Magnetic moments of Mn5Tl3O14 (P31m)

The starting structure is that of Tl3V5O14 (P31m), with V replaced by Mn.

Method
VASP relaxed the atoms and the lattice in PBE+U, with PBE PAW potentials (O, Mn_pv, Tl_d), a 520 eV cutoff, Gaussian smearing of 0.05 eV, U = 3.9 eV on Mn d and 3×3×4 k-points along the computed cell's own vectors. r2SCAN was run once at that geometry, with no U, from the same starting spins. The spins are collinear and spin–orbit coupling is left out, so no moment has an orbital part. An atom's moment is the part within a sphere round it, so the atoms' moments needn't add up to the cell's. In a test, such moments on V to Ni lay typically 0.2 to 0.4 μB from measured ordered moments. In a test, a search of spin orders like the one below ended with antiparallel spins for three in four known antiferromagnets, and with parallel ones for seven in eight ferromagnets.

Computing times, on virtual CPUs of a shared server
Method | k-points | Work | Runs | Total CPU time
PBE+U (VASP) | 3×3×4 | 1 cell of 22 atoms, relaxed | 5 | 2.6 h
r2SCAN (VASP) | 3×3×4 | 1 cell of 22 atoms, fixed geometry | 1 | 54 min
A total includes any relaxation, mostly from another method's geometry, and further runs for band edges, spin states, other properties or references, whose cells and meshes can differ.

In a metal, r2SCAN tends to overstate moments. The PBE+U formation energy is against the pure elements, each relaxed by the same method but with no U on Mn. It includes the fitted corrections of Wang et al. (2021) that the Materials Project uses: −0.687 eV for each O and −1.668 eV for each Mn. In a test on known compounds, such values lay typically 0.05 eV per atom from measured enthalpies, and over 0.18 in one case of ten. It doesn't show whether the crystal is stable against other compounds.

Structure
The crystal is trigonal (P31m). Its 22-atom cell in POSCAR format:
Mn5Tl3O14
1.0
8.6547 0 0
-4.3273 7.4952 0
0 0 5.1789
O Mn Tl
14 5 3
Direct
0.3333 0.6667 0.9892
0.6667 0.3333 0.9892
0.7368 0.7368 0.9566
0 0.2632 0.9566
0.2632 0 0.9566
0.1841 0.1841 0.3273
0 0.8159 0.3273
0.8159 0 0.3273
0.5313 0.7 0.4185
0.1687 0.4687 0.4185
0.3 0.8313 0.4185
0.8313 0.3 0.4185
0.4687 0.1687 0.4185
0.7 0.5313 0.4185
0.6667 0.3333 0.3058
0.3333 0.6667 0.3058
0.2283 0 0.2818
0.7717 0.7717 0.2818
0 0.2283 0.2818
0.3433 0.3433 0.8004
0 0.6567 0.8004
0.6567 0 0.8004

Spin moments in μB, in the same order of atoms:
PBE+U: −0.14 −0.14 −0.24 −0.24 −0.24 −0.17 −0.17 −0.17 −0.13 −0.13 −0.13 −0.13 −0.13 −0.13 1.73 1.73 3.00 3.00 3.00 −0.08 −0.08 −0.08
r2SCAN: 0.00 0.00 −0.06 −0.06 −0.06 −0.07 −0.07 −0.07 −0.05 −0.05 −0.05 −0.05 −0.05 −0.05 1.31 1.31 2.64 2.64 2.64 −0.06 −0.06 −0.06

Results
Net spin moment of the 22-atom cell: PBE+U gives 10.00 μB, r2SCAN gives 10.00 μB
Formation energy: PBE+U gives −1.289 eV/atom
Volume: PBE+U gives 15.27 Å³ per atom

In PBE+U the state given has parallel spins, and no gap or one of under 0.1 eV. Its spins started with sizes of 5 μB on Mn. The crystal was first relaxed from a start with parallel spins, and two other patterns of signs were then tried at that geometry. The first state is the one given. The nearest other had antiparallel spins that don't cancel, with a net moment of 7.58 μB for this cell, and lay 80 meV per atom of Mn above it. An order that wasn't tried may lie lower. The relaxation kept the symmetry of the atoms and their starting spins. Any distortions of under 0.02 Å were then averaged out.